Crystal record: Ti3TaO8 (P2/m)

This crystal was modelled from Ti3VO8 (P2/m; itself made from TiO2 by substitution) by replacing V by Ta.

We optimised the atoms and lattice with plane-wave PBE in VASP, keeping the symmetry. For comparison we relaxed it with the machine-learned potential MACE-MPA-0 and r2SCAN (our DFT code).

Computing times, on virtual CPUs of a shared Intel Xeon (Granite Rapids) server
Method | k-points | One run
PBE (VASP) | 6×10×3 | not given
r2SCAN (our DFT code) | 6×10×3 | 3.1 min on 2 CPUs
HSE06 (our DFT code) | 4×6×2 | 7.3 min on 2 CPUs
MACE-MPA-0 | n/a | under 1 s on 1 CPU
One run is the wall time to compute the 12-atom cell from scratch, at fixed geometry with those k-points, plus any analysis of its bands, orbitals and charges, which differs between methods.

The density of states is a broadened average over interpolated bands, and can be 20% or more from the value at the Fermi level itself. The orbitals' densities at the program's own Fermi level add up to more than the PBE density of states. Two such values in three are over 10% too low, and some by half. The spins were started parallel, and another order may lie lower.

{"space_group": "P2/m (No. 10)", "abc_angstrom": [4.701, 3.011, 9.435], "angles": [90, 90.83, 90], "sites": [["O", "2n", 0.2998, 0.5, 0.6533], ["O", "2m", 0.8037, 0, 0.097], ["O", "2m", 0.1994, 0, 0.4024], ["O", "2n", 0.3064, 0.5, 0.1523], ["Ti", "2m", 0.511, 0, 0.2364], ["Ti", "1b", 0, 0.5, 0], ["Ta", "1f", 0, 0.5, 0.5]]}

Property | Method and value
Formation energy (eV/atom) | PBE gives −2.968, r2SCAN gives −3.235
Spin moment per atom (μB) | PBE gives 0.07, r2SCAN gives 0.08
Volume per atom (Å³) | PBE gives 11.13, MACE-MPA-0 gives 11.14, r2SCAN gives 10.85
Bulk modulus (GPa) | MACE-MPA-0 gives 174
Density of states within 0.4 eV of E_F (states/eV per atom) | PBE gives 0.36, r2SCAN gives 0.31

It has no band gap in PBE, and the states at the Fermi level are mainly Ti d.

At 0 K, MACE-MPA-0 finds it unstable, with imaginary vibration in a supercell of 48 atoms (down to 34i cm⁻¹).